Relaxed structures: Mg2CdS2Se

In Mg2CdS2Se, a fraction x of the Mg atoms was replaced by Zn. Every composition used one cell of 12 atoms with 4 of these sites, and the atoms and the lattice relaxed.

Mg2CdS2Se (Cmc21), relaxed in r2SCAN (VASP):
{"group": "Cmc2_1", "cell": {"a": 12.413, "b": 7.13, "c": 6.662}, "sites": [["Cd", "4a", 0, 0.32, 0.5172], ["Mg", "8b", 0.174, 0.16, 0.0003], ["S", "8b", 0.1739, 0.16, 0.6323], ["Se", "4a", 0, 0.3198, 0.1174]]}

Mg2CdS2Se (Cmc21), relaxed in PBEsol (VASP):
{"group": "Cmc2_1", "cell": {"a": 12.35, "b": 7.114, "c": 6.648}, "sites": [["Cd", "4a", 0, 0.32, 0.5169], ["Mg", "8b", 0.1739, 0.1603, 0.0001], ["S", "8b", 0.1728, 0.1606, 0.6315], ["Se", "4a", 0, 0.3226, 0.1196]]}

Mg3ZnCd2S4Se2 (P1), relaxed in HSE06 (VASP):
12
Lattice="6.1654 -3.5347 -0.0025 6.1721 3.5464 -0.0042 -0.0036 -0.0016 6.6292" pbc="T T T"
Zn 2.147 -1.134 0.003
Cd 6.169 -1.267 0.111
Se 6.227 1.314 0.763
S 2.151 1.072 0.857
S 10.145 1.178 0.853
Mg 2.144 1.111 3.316
Mg 10.169 1.154 3.312
Cd 6.185 1.29 3.423
Se 6.162 -1.271 4.08
S 10.187 -1.126 4.171
S 2.138 -1.134 4.269
Mg 10.185 -1.126 6.619

MgZnCdS2Se (Cc), relaxed in PBEsol (VASP):
{"group": "Cc", "cell": {"a": 12.161, "b": 6.976, "c": 6.537, "beta": 90.11}, "sites": [["Cd", "4a", 0.4982, 0.182, 0.4824], ["Mg", "4a", 0.1761, 0.1627, 0.5008], ["S", "4a", 0.1783, 0.167, 0.8749], ["S", "4a", 0.3268, 0.3512, 0.3567], ["Se", "4a", 0.4944, 0.1842, 0.8858], ["Zn", "4a", 0.3262, 0.3435, 0.9995]]}

MgZnCdS2Se (Cc), relaxed in HSE06 (VASP):
{"group": "Cc", "cell": {"a": 12.26, "b": 7.027, "c": 6.583, "beta": 90.09}, "sites": [["Cd", "4a", 0.4986, 0.1813, 0.4826], ["Mg", "4a", 0.1757, 0.1619, 0.5005], ["S", "4a", 0.1781, 0.1651, 0.8727], ["S", "4a", 0.3259, 0.3488, 0.3587], ["Se", "4a", 0.4956, 0.1852, 0.8863], ["Zn", "4a", 0.326, 0.3431, 0.9993]]}

MgZn3Cd2S4Se2 (P1), relaxed in PBEsol (VASP):
12
Lattice="6.0219 -3.4464 -0.0021 6.029 3.4587 0 -0.0012 0.0019 6.4901" pbc="T T T"
Cd 6.025 -1.26 0.112
Se 6.095 1.285 0.725
S 2.094 1.034 0.915
S 9.903 1.168 0.914
Zn 2.095 1.079 3.242
Zn 9.931 1.133 3.241
Cd 6.046 1.26 3.36
Se 6.02 -1.313 3.969
S 9.885 -1.064 4.032
S 2.157 -1.071 4.15
Zn 2.121 -1.088 6.488
Mg 9.925 -1.078 6.479

MgZn3Cd2S4Se2 (P1), relaxed in HSE06 (VASP):
12
Lattice="6.0824 -3.4797 -0.0023 6.0885 3.4903 -0.0006 -0.0015 0.0016 6.5443" pbc="T T T"
Zn 2.136 -1.103 0.001
Cd 6.084 -1.268 0.113
Se 6.14 1.299 0.73
S 2.123 1.057 0.912
S 10.005 1.162 0.911
Zn 2.117 1.096 3.27
Zn 10.036 1.137 3.269
Cd 6.103 1.269 3.384
Se 6.081 -1.32 4.003
S 9.992 -1.08 4.085
S 2.173 -1.085 4.177
Mg 10.029 -1.093 6.538

Zn2CdS2Se (Cmc21), relaxed in r2SCAN (VASP):
{"group": "Cmc2_1", "cell": {"a": 12.041, "b": 6.886, "c": 6.465}, "sites": [["Cd", "4a", 0, 0.317, 0.518], ["S", "8b", 0.1799, 0.1558, 0.6371], ["Se", "4a", 0, 0.3074, 0.1079], ["Zn", "8b", 0.1761, 0.1577, 0.9998]]}

Zn2CdS2Se (Cmc21), relaxed in PBEsol (VASP):
{"group": "Cmc2_1", "cell": {"a": 11.948, "b": 6.841, "c": 6.433}, "sites": [["Cd", "4a", 0, 0.3171, 0.5182], ["S", "8b", 0.1795, 0.1559, 0.6371], ["Se", "4a", 0, 0.3082, 0.1091], ["Zn", "8b", 0.1761, 0.1577, 0.9992]]}

Zn2CdS2Se (Cmc21), relaxed in HSE06 (VASP):
{"group": "Cmc2_1", "cell": {"a": 12.085, "b": 6.918, "c": 6.5}, "sites": [["Cd", "4a", 0, 0.3174, 0.5178], ["S", "8b", 0.179, 0.1562, 0.6365], ["Se", "4a", 0, 0.3094, 0.1098], ["Zn", "8b", 0.1755, 0.1584, 0.9996]]}
